AgAuO (Cmme)

This crystal was derived from InCuO (Cmme; itself made from Cu2O by substitution) by replacing Cu by Au, then replacing In by Ag.

We optimised the atoms and lattice with plane-wave PBEsol in our DFT code, keeping the symmetry. We then ran the hybrid HSE06 (our DFT code) on the result. For comparison we relaxed it with r2SCAN (our DFT code) and PBE+D4 (VASP).

Computing times, on virtual CPUs of a shared Intel Xeon (Granite Rapids) server
Method | k-points | One run
PBEsol (our DFT code) | 7×7×8 | 72 s on 1 CPU
PBE+D4 (VASP) | 7×7×8 | not given
r2SCAN (our DFT code) | 7×7×8 | 87 s on 1 CPU
HSE06 (our DFT code) | 4×4×4 | 81 s on 2 CPUs
One run is the wall time to compute the 6-atom cell from scratch, at fixed geometry with those k-points, plus any analysis of its bands, orbitals and charges, which differs between methods.

In PBEsol, the conduction edge lies off the points of symmetry and was only roughly located, which at times puts the electron mass 10% or more off.

The crystal is orthorhombic (Cmme). Its primitive cell in fractional coordinates:
a, b, c = 4.957, 4.957, 4.243 Å; α, β, γ = 90°, 90°, 79.79°
O 0.25 0.75 0.2153
O 0.75 0.25 0.7847
Au 0.5 0.5 0.5
Au 0 0 0.5
Ag 0.5 0 0
Ag 0 0.5 0

At 0 K, PBEsol finds almost no stiffness against one strain, though PBEsol in the program VASP finds no imaginary vibration at the zone centre.

Property | PBEsol | HSE06 | r2SCAN | PBE+D4
Band gap (eV) | 0.39 | 1.67 | 0.77 | 0.46
Formation energy (eV/atom) | −0.005 | n/a | −0.122 | −0.031
Volume per atom (Å³) | 17.10 | n/a | 17.68 | 17.52
Harmonic-mean electron mass (m_e) | 0.406 | n/a | 0.492 | n/a
Harmonic-mean hole mass (m_e) | 0.27 | n/a | 0.39 | n/a
Highest TO phonon at Γ (cm⁻¹) | 593 | n/a | 591 | n/a

In PBEsol the gap is indirect; the valence edge is mainly Ag d, O p and Au d. The machine-learned potential MACE-MPA-0 has no result, as it relaxes the crystal to another structure.